Relaxed structures: InCuFe2Se4

In InCuFe2Se4, one In atom in 4 was replaced by Zn, Cd or Hg. All runs used one cell of 32 atoms, in which the atoms and the lattice relaxed.

InCuFe2Se4 (I-42m), spin-polarized, relaxed in PBE0:
{"group": "I-42m", "cell": {"a": 5.753, "c": 11.732}, "sites": [["Cu", "2a", 0, 0, 0], ["Fe", "4d", 0, 0.5, 0.25], ["In", "2b", 0, 0, 0.5], ["Se", "8i", 0.2386, 0.2386, 0.1268]]}

InCuFe2Se4 (I-42m), spin-polarized, relaxed in HSE06:
{"group": "I-42m", "cell": {"a": 5.757, "c": 11.737}, "sites": [["Cu", "2a", 0, 0, 0], ["Fe", "4d", 0, 0.5, 0.25], ["In", "2b", 0, 0, 0.5], ["Se", "8i", 0.2385, 0.2385, 0.1269]]}

Zn substituting for In in InCuFe2Se4 (I-42m), 1 in 4, spin-polarized, relaxed in r2SCAN:
{"group": "I-4m2", "cell": {"a": 7.976, "c": 23.169}, "sites": [["Cu", "4e", 0, 0, 0.2486], ["Cu", "4f", 0, 0.5, 0.5008], ["Fe", "16j", 0.2426, 0.2487, 0.6231], ["In", "2a", 0, 0, 0], ["In", "2c", 0, 0.5, 0.25], ["In", "2d", 0, 0.5, 0.75], ["Se", "8i", 0, 0.2329, 0.3148], ["Se", "8i", 0, 0.2357, 0.8164], ["Se", "8i", 0, 0.2533, 0.5604], ["Se", "8i", 0, 0.2665, 0.0656], ["Zn", "2b", 0, 0, 0.5]]}

Zn substituting for In in InCuFe2Se4 (I-42m), 1 in 4, spin-polarized, relaxed in PBEsol:
{"group": "I-4m2", "cell": {"a": 7.909, "c": 22.21}, "sites": [["Cu", "4e", 0, 0, 0.2478], ["Cu", "4f", 0, 0.5, 0.5021], ["Fe", "16j", 0.2454, 0.2481, 0.6232], ["In", "2a", 0, 0, 0], ["In", "2c", 0, 0.5, 0.25], ["In", "2d", 0, 0.5, 0.75], ["Se", "8i", 0, 0.2282, 0.3177], ["Se", "8i", 0, 0.2326, 0.82], ["Se", "8i", 0, 0.2541, 0.563], ["Se", "8i", 0, 0.2718, 0.0682], ["Zn", "2b", 0, 0, 0.5]]}

Cd substituting for In in InCuFe2Se4 (I-42m), 1 in 4, spin-polarized, relaxed in r2SCAN:
{"group": "I-4m2", "cell": {"a": 8.019, "c": 23.276}, "sites": [["Cd", "2b", 0, 0, 0.5], ["Cu", "4e", 0, 0, 0.2512], ["Cu", "4f", 0, 0.5, 0.5005], ["Fe", "16j", 0.2471, 0.2516, 0.6247], ["In", "2a", 0, 0, 0], ["In", "2c", 0, 0.5, 0.25], ["In", "2d", 0, 0.5, 0.75], ["Se", "8i", 0, 0.2327, 0.8144], ["Se", "8i", 0, 0.2354, 0.3154], ["Se", "8i", 0, 0.2664, 0.0651], ["Se", "8i", 0, 0.2671, 0.5656]]}

Cd substituting for In in InCuFe2Se4 (I-42m), 1 in 4, spin-polarized, relaxed in PBEsol:
{"group": "I-4m2", "cell": {"a": 7.954, "c": 22.278}, "sites": [["Cd", "2b", 0, 0, 0.5], ["Cu", "4e", 0, 0, 0.2504], ["Cu", "4f", 0, 0.5, 0.5019], ["Fe", "16j", 0.2495, 0.2503, 0.8754], ["In", "2a", 0, 0, 0], ["In", "2c", 0, 0.5, 0.25], ["In", "2d", 0, 0.5, 0.75], ["Se", "8i", 0, 0.2293, 0.8181], ["Se", "8i", 0, 0.2305, 0.3183], ["Se", "8i", 0, 0.2677, 0.5686], ["Se", "8i", 0, 0.2716, 0.0675]]}

Hg substituting for In in InCuFe2Se4 (I-42m), 1 in 4, spin-polarized, relaxed in r2SCAN:
{"group": "I-4m2", "cell": {"a": 8.025, "c": 23.263}, "sites": [["Cu", "4e", 0, 0, 0.2515], ["Cu", "4f", 0, 0.5, 0.5009], ["Fe", "16j", 0.2479, 0.2519, 0.6247], ["Hg", "2b", 0, 0, 0.5], ["In", "2a", 0, 0, 0], ["In", "2c", 0, 0.5, 0.25], ["In", "2d", 0, 0.5, 0.75], ["Se", "8i", 0, 0.2323, 0.8142], ["Se", "8i", 0, 0.2355, 0.3155], ["Se", "8i", 0, 0.2666, 0.0649], ["Se", "8i", 0, 0.2696, 0.5665]]}

Hg substituting for In in InCuFe2Se4 (I-42m), 1 in 4, spin-polarized, relaxed in PBEsol:
{"group": "I-4m2", "cell": {"a": 7.954, "c": 22.292}, "sites": [["Cu", "4e", 0, 0, 0.2508], ["Cu", "4f", 0, 0.5, 0.502], ["Fe", "16j", 0.249, 0.2502, 0.8753], ["Hg", "2b", 0, 0, 0.5], ["In", "2a", 0, 0, 0], ["In", "2c", 0, 0.5, 0.25], ["In", "2d", 0, 0.5, 0.75], ["Se", "8i", 0, 0.2289, 0.8177], ["Se", "8i", 0, 0.2309, 0.3185], ["Se", "8i", 0, 0.2706, 0.5698], ["Se", "8i", 0, 0.2713, 0.0673]]}
